Relaxed structures: Ta3V3B4

One point defect at a time was put into Ta3V3B4: B vacancy (site 1 of 2); V vacancy (6-fold site); Ta vacancy (12-fold site). The perfect cell has 30 atoms. Its lattice was held, and the atoms relaxed.

Ta3V3B4 (P2/m), relaxed in PBEsol:
{"group": "P2/m", "cell": {"a": 5.914, "b": 3.152, "c": 5.956, "beta": 90.13}, "sites": [["B", "2m", 0.1165, 0, 0.3865], ["B", "2m", 0.3978, 0, 0.8922], ["Ta", "1a", 0, 0, 0], ["Ta", "2n", 0.187, 0.5, 0.6736], ["V", "1g", 0.5, 0, 0.5], ["V", "2n", 0.327, 0.5, 0.1787]]}

A neutral B vacancy (site 1 of 2) in Ta3V3B4 (P2/m), 30-atom cell, relaxed in r2SCAN:
29
Lattice="-0.0136 -3.1733 -5.9409 -5.9822 3.1733 -0.0136 -0.0136 6.3466 -5.9409" pbc="T T T"
Ta -0.036 3.174 -11.876
Ta -4.036 4.777 -10.802
V -1.027 4.687 -9.872
B -5.339 6.333 -9.523
V -3.002 3.167 -8.909
B -0.648 0.019 -8.286
B -0.653 3.156 -8.286
V -4.95 1.593 -7.899
V -4.931 4.755 -7.883
Ta -1.995 1.593 -7.084
Ta -1.973 4.759 -7.051
B -3.753 0.001 -6.739
B -3.719 3.18 -6.642
B -3.692 6.34 -6.638
Ta -0.068 -0.005 -5.903
Ta -5.992 6.352 -5.943
B -2.326 3.135 -5.263
B -2.325 6.381 -5.255
Ta -4.049 1.583 -4.853
Ta -4.043 4.756 -4.841
V -1.075 4.762 -4.001
V -1.015 1.655 -3.94
B -5.352 3.163 -3.595
B -5.329 6.371 -3.593
V -2.975 0.003 -2.974
V -2.99 3.175 -2.999
B -0.652 -0.001 -2.372
V -4.921 1.584 -1.961
Ta -1.968 1.576 -1.157

A neutral B vacancy (site 1 of 2) in Ta3V3B4 (P2/m), 30-atom cell, relaxed in PBEsol:
29
Lattice="-0.0065 -3.1519 -5.9143 -5.9555 3.1519 -0.0065 -0.0065 6.3039 -5.9143" pbc="T T T"
Ta -0.021 3.153 -11.823
Ta -4.004 4.746 -10.747
V -1.016 4.657 -9.83
B -5.301 6.29 -9.473
V -2.977 3.146 -8.867
B -0.638 0.019 -8.25
B -0.643 3.134 -8.249
V -4.92 1.584 -7.858
V -4.902 4.724 -7.841
Ta -1.976 1.581 -7.047
Ta -1.954 4.726 -7.02
B -3.728 0.001 -6.708
B -3.695 3.156 -6.61
B -3.668 6.3 -6.608
Ta -0.061 -0.006 -5.876
Ta -5.958 6.31 -5.909
B -2.308 3.117 -5.232
B -2.306 6.336 -5.225
Ta -4.024 1.57 -4.825
Ta -4.021 4.724 -4.813
V -1.065 4.73 -3.982
V -1.008 1.642 -3.927
B -5.32 3.141 -3.572
B -5.297 6.329 -3.569
V -2.959 0.004 -2.956
V -2.973 3.153 -2.982
B -0.649 -0.001 -2.361
V -4.898 1.573 -1.947
Ta -1.955 1.568 -1.148

A neutral V vacancy (6-fold site) in Ta3V3B4 (P2/m), 30-atom cell, relaxed in r2SCAN:
29
Lattice="-0.0136 -3.1733 -5.9409 -5.9822 3.1733 -0.0136 -0.0136 6.3466 -5.9409" pbc="T T T"
Ta -4.07 4.753 -10.786
V -1.107 4.728 -9.941
B -5.35 6.346 -9.514
V -3.01 3.182 -8.909
B -0.612 0.039 -8.27
B -0.634 3.176 -8.274
V -4.964 1.59 -7.931
V -4.954 4.771 -7.86
Ta -1.983 1.586 -7.079
Ta -1.967 4.77 -7.065
B -3.684 -0.012 -6.672
B -3.715 3.184 -6.635
B -3.7 6.347 -6.638
Ta -5.99 0.006 -5.961
Ta -0.065 0.029 -5.857
Ta -0.07 3.149 -5.861
B -2.38 -0.058 -5.33
B -2.385 3.222 -5.324
B -2.331 6.352 -5.27
Ta -4.044 1.583 -4.852
Ta -4.041 4.77 -4.82
V -1.085 4.795 -4.002
B -5.281 3.117 -3.552
B -5.305 6.405 -3.536
V -2.961 -0.001 -3.019
V -2.938 3.156 -3.027
B -0.598 -0.046 -2.37
V -4.897 1.575 -1.963
Ta -1.944 1.578 -1.138

A neutral V vacancy (6-fold site) in Ta3V3B4 (P2/m), 30-atom cell, relaxed in PBEsol:
29
Lattice="-0.0065 -3.1519 -5.9143 -5.9555 3.1519 -0.0065 -0.0065 6.3039 -5.9143" pbc="T T T"
Ta -4.041 4.721 -10.732
V -1.087 4.698 -9.893
B -5.312 6.303 -9.467
V -2.986 3.158 -8.866
B -0.607 0.032 -8.24
B -0.628 3.155 -8.239
V -4.918 1.578 -7.876
V -4.92 4.74 -7.821
Ta -1.963 1.575 -7.044
Ta -1.949 4.738 -7.033
B -3.661 -0.009 -6.64
B -3.691 3.16 -6.605
B -3.677 6.305 -6.61
Ta -5.956 0.007 -5.928
Ta -0.055 0.03 -5.835
Ta -0.06 3.126 -5.839
B -2.361 -0.055 -5.295
B -2.365 3.198 -5.29
B -2.313 6.309 -5.24
Ta -4.022 1.572 -4.822
Ta -4.02 4.738 -4.793
V -1.071 4.76 -3.982
B -5.253 3.102 -3.532
B -5.276 6.355 -3.516
V -2.948 -0.001 -2.999
V -2.929 3.137 -3.005
B -0.601 -0.037 -2.366
V -4.876 1.565 -1.946
Ta -1.932 1.568 -1.132

A neutral Ta vacancy (12-fold site) in Ta3V3B4 (P2/m), 30-atom cell, relaxed in r2SCAN:
{"group": "P-1", "cell": {"a": 6.735, "b": 6.772, "c": 8.693, "alpha": 110.17, "beta": 105.0, "gamma": 102.55}, "sites": [["B", "2i", 0.031, 0.8925, 0.4303], ["B", "2i", 0.0489, 0.395, 0.1685], ["B", "2i", 0.2775, 0.6113, 0.1655], ["B", "2i", 0.309, 0.1092, 0.9036], ["B", "2i", 0.368, 0.8929, 0.7655], ["B", "2i", 0.3876, 0.3903, 0.5037], ["Ta", "2i", 0.0643, 0.3161, 0.8836], ["Ta", "2i", 0.2647, 0.6746, 0.4549], ["Ta", "2i", 0.3357, 0.0006, 0.337], ["Ta", "2i", 0.3876, 0.3181, 0.2089], ["V", "1e", 0.5, 0.5, 0], ["V", "2i", 0.005, 0.1761, 0.3326], ["V", "2i", 0.1697, 0.4998, 0.6696], ["V", "2i", 0.3196, 0.8195, 0.9975], ["V", "2i", 0.3462, 0.1837, 0.6704]]}

A neutral Ta vacancy (12-fold site) in Ta3V3B4 (P2/m), 30-atom cell, relaxed in PBEsol:
{"group": "P-1", "cell": {"a": 6.702, "b": 6.738, "c": 8.644, "alpha": 110.03, "beta": 105.12, "gamma": 102.61}, "sites": [["B", "2i", 0.0307, 0.8919, 0.4298], ["B", "2i", 0.0483, 0.3945, 0.1687], ["B", "2i", 0.2782, 0.6114, 0.1651], ["B", "2i", 0.3089, 0.1101, 0.9037], ["B", "2i", 0.3677, 0.8922, 0.7655], ["B", "2i", 0.3868, 0.39, 0.5039], ["Ta", "2i", 0.0642, 0.3159, 0.8835], ["Ta", "2i", 0.2648, 0.6749, 0.455], ["Ta", "2i", 0.3354, 0.0006, 0.3365], ["Ta", "2i", 0.3875, 0.318, 0.2089], ["V", "1e", 0.5, 0.5, 0], ["V", "2i", 0.0052, 0.1761, 0.3327], ["V", "2i", 0.1697, 0.5, 0.6697], ["V", "2i", 0.3204, 0.8199, 0.9977], ["V", "2i", 0.3456, 0.1829, 0.6701]]}
